Relaxed structures: Gd2O3

In Gd2O3, every Gd atom was replaced by Sc or In. Each began in the structure of Gd2O3, and the atoms and the lattice relaxed within its symmetry.

In2O3 (P-3m1), held on the lattice of Gd2O3, relaxed in PBEsol (VASP):
{"group": "P-3m1", "cell": {"a": 3.706, "c": 5.835}, "sites": [["In", "2d", "1/3", "2/3", 0.2499], ["O", "1a", 0, 0, 0], ["O", "2d", "1/3", "2/3", 0.6553]]}
